Magnetic moments of Tb8CoGa3 (P63mc)

The starting structure is Materials Project mp-1191472.

VASP relaxed the atoms and the lattice in PBE, with PBE PAW potentials (Co, Ga_d, Tb_3), a 520 eV cutoff, Gaussian smearing of 0.1 eV and 3×3×4 k-points along the computed cell's own vectors. The spins are collinear and spin–orbit coupling is left out, so no moment has an orbital part. An atom's moment is the part within a sphere round it, so the atoms' moments needn't add up to the cell's.

Computing times, on virtual CPUs of a shared Intel Xeon server
Method | k-points | Work | Runs | Total CPU time
PBE (VASP) | 3×3×4 | 1 cell of 24 atoms, relaxed | 3 | 2.8 h
A total includes any relaxation, mostly from another method's geometry, and further runs for band edges, spin states, other properties or references, whose cells and meshes can differ.

The 4f electrons of Tb are frozen in the core, as in Tb³⁺, so no computed moment includes theirs. By Hund's rules the free ion has 9 μB, from spin and orbit together, and a crystal's field can lower that. The PBE formation energy is against the pure elements, each relaxed by the same method, and has no fitted corrections. In a test on known compounds, such values lay typically 0.05 eV per atom from measured enthalpies, and over 0.18 in one case of ten. It doesn't show whether the crystal is stable against other compounds.

Property | Method and value
Net spin moment of the 24-atom cell, without the 4f electrons of Tb | PBE gives 0.00 μB
Formation energy | PBE gives −0.395 eV/atom
Volume | PBE gives 25.46 Å³ per atom

In PBE the state given has no atom with a moment of 0.1 μB or more, and no gap or one of under 0.1 eV. Its spins started with sizes of 2.5 μB on Co. The crystal was first relaxed from a start with parallel spins, and one other pattern of signs was then tried at that geometry. That ended with much the same moments as the first. An order that wasn't tried may lie lower. The relaxation kept the symmetry of the atoms and their starting spins. Any distortions of under 0.02 Å were then averaged out.

The crystal is hexagonal (P63mc). Its 24-atom cell in JSON:
{"lattice_angstrom": [[10.0684, 0.0, 0.0], [-5.0342, 8.7195, 0.0], [0.0, 0.0, 6.9606]], "species": ["Co", "Co", "Ga", "Ga", "Ga", "Ga", "Ga", "Ga", "Tb", "Tb", "Tb", "Tb", "Tb", "Tb", "Tb", "Tb", "Tb", "Tb", "Tb", "Tb", "Tb", "Tb", "Tb", "Tb"], "fractional": [[0.3333, 0.6667, 0.0576], [0.6667, 0.3333, 0.5576], [0.6731, 0.8365, 0.5405], [0.1635, 0.8365, 0.5405], [0.1635, 0.3269, 0.5405], [0.3269, 0.1635, 0.0405], [0.8365, 0.1635, 0.0405], [0.8365, 0.6731, 0.0405], [0.6549, 0.8274, 0.9891], [0.1726, 0.8274, 0.9891], [0.1726, 0.3451, 0.9891], [0.3451, 0.1726, 0.4891], [0.8274, 0.1726, 0.4891], [0.8274, 0.6549, 0.4891], [0.3333, 0.6667, 0.6728], [0.6667, 0.3333, 0.1728], [0.0738, 0.5369, 0.292], [0.4631, 0.5369, 0.292], [0.4631, 0.9262, 0.292], [0.9262, 0.4631, 0.792], [0.5369, 0.4631, 0.792], [0.5369, 0.0738, 0.792], [0.0, 0.0, 0.2678], [0.0, 0.0, 0.7678]]}

Spin moments in μB, without the 4f electrons of Tb, in the same order of atoms:
PBE: 0.00 0.00 0.00 0.00 0.00 0.00 0.00 0.00 0.00 0.00 0.00 0.00 0.00 0.00 0.00 0.00 0.00 0.00 0.00 0.00 0.00 0.00 0.00 0.00